Relaxed structures: Ga4AlP3As2

One point defect at a time was put into Ga4AlP3As2: Ga vacancy (site 4 of 4); Al-on-As antisite (next to 2 Al and 2 Ga). The perfect cell has 30 atoms. Its lattice was held, and the atoms relaxed.

Ga4AlP3As2 (Cm), relaxed in r2SCAN:
{"group": "Cm", "cell": {"a": 12.994, "b": 3.92, "c": 9.593, "beta": 119.54}, "sites": [["Al", "2a", 0.2945, 0.5, 0.1908], ["As", "2a", 0.0018, 0, 0.7545], ["As", "2a", 0.3989, 0, 0.3465], ["Ga", "2a", 0.1043, 0.5, 0.4024], ["Ga", "2a", 0.2044, 0, 0.7989], ["Ga", "2a", 0.3969, 0, 0.5998], ["Ga", "2a", 0.4999, 0.5, 0.0083], ["P", "2a", 0.0994, 0.5, 0.1523], ["P", "2a", 0.2002, 0, 0.5495], ["P", "2a", 0.2997, 0.5, 0.9471]]}

Ga4AlP3As2 (Cm), relaxed in PBEsol:
{"group": "Cm", "cell": {"a": 12.97, "b": 3.913, "c": 9.575, "beta": 119.55}, "sites": [["Al", "2a", 0.2941, 0.5, 0.1902], ["As", "2a", 0.002, 0, 0.755], ["As", "2a", 0.3991, 0, 0.3466], ["Ga", "2a", 0.1046, 0.5, 0.4026], ["Ga", "2a", 0.2045, 0, 0.7987], ["Ga", "2a", 0.3969, 0, 0.5999], ["Ga", "2a", 0.4999, 0.5, 0.0088], ["P", "2a", 0.0991, 0.5, 0.1524], ["P", "2a", 0.2001, 0, 0.5494], ["P", "2a", 0.2996, 0.5, 0.9464]]}

Ga4AlP3As2 (Cm), relaxed in r2SCAN+D3(BJ)-ATM:
{"group": "Cm", "cell": {"a": 12.947, "b": 3.906, "c": 9.559, "beta": 119.54}, "sites": [["Al", "2a", 0.2944, 0.5, 0.1908], ["As", "2a", 0.0019, 0, 0.7546], ["As", "2a", 0.3989, 0, 0.3465], ["Ga", "2a", 0.1043, 0.5, 0.4024], ["Ga", "2a", 0.2044, 0, 0.7988], ["Ga", "2a", 0.397, 0, 0.5998], ["Ga", "2a", 0.4999, 0.5, 0.0084], ["P", "2a", 0.0994, 0.5, 0.1523], ["P", "2a", 0.2001, 0, 0.5495], ["P", "2a", 0.2997, 0.5, 0.947]]}

A neutral Ga vacancy (site 4 of 4) in Ga4AlP3As2 (Cm), 30-atom cell, relaxed in r2SCAN:
29
Lattice="-6.4968 -5.8801 0.0016 -6.4968 5.8801 0.0016 4.727 0 -8.3475" pbc="T T T"
Ga 4.681 0 -8.279
Ga -1.803 -1.927 -8.237
Ga -1.803 1.927 -8.237
P -1.182 -3.932 -7.069
P -1.182 3.932 -7.069
P -1.256 0 -7.008
Al 1.088 0 -6.784
Al -5.305 -1.905 -6.703
Al -5.305 1.905 -6.703
As -4.732 -3.932 -5.464
As -4.732 3.932 -5.464
As -4.484 0 -5.389
Ga -2.323 -3.908 -4.988
Ga -2.323 3.908 -4.988
P -1.813 -1.952 -3.798
P -8.249 0 -3.762
P -1.813 1.952 -3.798
Ga -6.007 -3.941 -3.375
Ga -5.906 0 -3.398
Ga -6.007 3.941 -3.375
As -11.811 0 -2.056
As -5.332 -1.955 -2.047
As -5.332 1.955 -2.047
Ga -2.888 -1.971 -1.713
Ga -9.369 0 -1.67
Ga -2.888 1.971 -1.713
P -2.365 0 -0.459
P -8.847 -1.958 -0.425
P -8.847 1.958 -0.425

A neutral Ga vacancy (site 4 of 4) in Ga4AlP3As2 (Cm), 30-atom cell, relaxed in PBEsol:
29
Lattice="-6.4849 -5.8701 0.0023 -6.4849 5.8701 0.0023 4.7193 0 -8.3309" pbc="T T T"
Ga 4.662 0 -8.259
Ga -1.789 -1.913 -8.203
Ga -1.789 1.913 -8.203
P -1.173 -3.931 -7.048
P -1.173 3.931 -7.048
P -1.31 0 -6.909
Al 1.055 0 -6.777
Al -5.28 -1.879 -6.681
Al -5.28 1.879 -6.681
As -4.726 -3.925 -5.448
As -4.726 3.925 -5.448
As -4.333 0 -5.349
Ga -2.313 -3.893 -4.966
Ga -2.313 3.893 -4.966
P -1.848 -1.879 -3.839
P -8.221 0 -3.761
P -1.848 1.879 -3.839
Ga -6.025 -3.935 -3.371
Ga -5.873 0 -3.419
Ga -6.025 3.935 -3.371
As -11.792 0 -2.05
As -5.332 -1.953 -2.043
As -5.332 1.953 -2.043
Ga -2.882 -1.969 -1.729
Ga -9.34 0 -1.668
Ga -2.882 1.969 -1.729
P -2.378 0 -0.463
P -8.822 -1.959 -0.428
P -8.822 1.959 -0.428

A neutral Ga vacancy (site 4 of 4) in Ga4AlP3As2 (Cm), 30-atom cell, relaxed in r2SCAN+D3(BJ)-ATM:
29
Lattice="-6.4737 -5.8592 0.0016 -6.4737 5.8592 0.0016 4.7102 0 -8.3178" pbc="T T T"
Ga -1.794 -1.917 -8.202
Ga 4.661 0 -8.249
Ga -1.794 1.917 -8.202
P -1.175 -3.92 -7.042
P -1.266 0 -6.959
P -1.175 3.92 -7.042
Al 1.076 0 -6.76
Al -5.281 -1.894 -6.678
Al -5.281 1.894 -6.678
As -4.716 -3.918 -5.443
As -4.438 0 -5.362
As -4.716 3.918 -5.443
Ga -2.314 -3.891 -4.968
Ga -2.314 3.891 -4.968
P -1.817 -1.924 -3.798
P -8.217 0 -3.751
P -1.817 1.924 -3.798
Ga -5.993 -3.929 -3.365
Ga -5.88 0 -3.389
Ga -5.993 3.929 -3.365
As -5.317 -1.949 -2.039
As -11.769 0 -2.048
As -5.317 1.949 -2.039
Ga -2.879 -1.963 -1.713
Ga -9.332 0 -1.665
Ga -2.879 1.963 -1.713
P -2.362 0 -0.458
P -8.813 -1.953 -0.425
P -8.813 1.953 -0.425

A neutral Al-on-As antisite (next to 2 Al and 2 Ga) in Ga4AlP3As2 (Cm), 30-atom cell, spin-polarized, relaxed in r2SCAN:
30
Lattice="-6.4968 -5.8801 0.0016 -6.4968 5.8801 0.0016 4.727 0 -8.3475" pbc="T T T"
Ga -1.818 -1.937 -8.253
Ga 4.671 0 -8.297
Ga -1.818 1.937 -8.253
P -1.253 -3.92 -7.085
P -1.155 0 -7.058
P -1.253 3.92 -7.085
Al -5.419 -1.94 -6.879
Al -5.419 1.94 -6.879
Al 1.181 0 -6.745
As -4.719 -3.846 -5.453
As -4.719 3.846 -5.453
Al -4.654 0 -5.33
Ga -2.313 -3.905 -4.967
Ga -2.276 0 -4.961
Ga -2.313 3.905 -4.967
P -8.304 0 -3.751
P -1.71 -1.966 -3.749
P -1.71 1.966 -3.749
Ga -5.915 -3.881 -3.316
Ga -5.992 0 -3.306
Ga -5.915 3.881 -3.316
As -11.823 0 -2.06
As -5.303 -1.941 -2.005
As -5.303 1.941 -2.005
Ga -2.876 -1.942 -1.698
Ga -9.418 0 -1.693
Ga -2.876 1.942 -1.698
P -8.841 -1.953 -0.485
P -8.841 1.953 -0.485
P -2.348 0 -0.44

A neutral Al-on-As antisite (next to 2 Al and 2 Ga) in Ga4AlP3As2 (Cm), 30-atom cell, spin-polarized, relaxed in PBEsol:
30
Lattice="-6.4849 -5.8701 0.0023 -6.4849 5.8701 0.0023 4.7193 0 -8.3309" pbc="T T T"
Ga 4.659 0 -8.279
Ga -1.811 -1.936 -8.23
Ga -1.811 1.936 -8.23
P -1.256 -3.919 -7.066
P -1.256 3.919 -7.066
P -1.149 0 -7.042
Al -5.41 -1.909 -6.883
Al -5.41 1.909 -6.883
Al 1.183 0 -6.729
As -4.712 -3.816 -5.444
As -4.712 3.816 -5.444
Al -4.637 0 -5.299
Ga -2.311 -3.898 -4.952
Ga -2.257 0 -4.954
Ga -2.311 3.898 -4.952
P -1.705 -1.961 -3.742
P -8.297 0 -3.741
P -1.705 1.961 -3.742
Ga -5.902 -3.868 -3.306
Ga -5.989 0 -3.304
Ga -5.902 3.868 -3.306
As 1.167 0 -2.058
As -5.294 -1.933 -1.992
As -5.294 1.933 -1.992
Ga -2.87 -1.935 -1.697
Ga -9.402 0 -1.69
Ga -2.87 1.935 -1.697
P -8.82 -1.953 -0.493
P -8.82 1.953 -0.493
P -2.345 0 -0.44

A neutral Al-on-As antisite (next to 2 Al and 2 Ga) in Ga4AlP3As2 (Cm), 30-atom cell, spin-polarized, relaxed in r2SCAN+D3(BJ)-ATM:
30
Lattice="-6.4737 -5.8592 0.0016 -6.4737 5.8592 0.0016 4.7102 0 -8.3178" pbc="T T T"
Ga 4.654 0 -8.268
Ga -1.811 -1.93 -8.223
Ga -1.811 1.93 -8.223
P -1.25 -3.907 -7.06
P -1.25 3.907 -7.06
P -1.149 0 -7.031
Al -5.4 -1.927 -6.856
Al -5.4 1.927 -6.856
Al 1.179 0 -6.719
As -4.703 -3.828 -5.435
As -4.703 3.828 -5.435
Al -4.636 0 -5.307
Ga -2.306 -3.89 -4.95
Ga -2.265 0 -4.944
Ga -2.306 3.89 -4.95
P -1.703 -1.958 -3.736
P -8.278 0 -3.74
P -1.703 1.958 -3.736
Ga -5.893 -3.866 -3.304
Ga -5.975 0 -3.295
Ga -5.893 3.866 -3.304
As -11.781 0 -2.052
As -5.284 -1.933 -1.997
As -5.284 1.933 -1.997
Ga -2.865 -1.935 -1.691
Ga -9.385 0 -1.688
Ga -2.865 1.935 -1.691
P -8.809 -1.946 -0.484
P -8.809 1.946 -0.484
P -2.341 0 -0.438
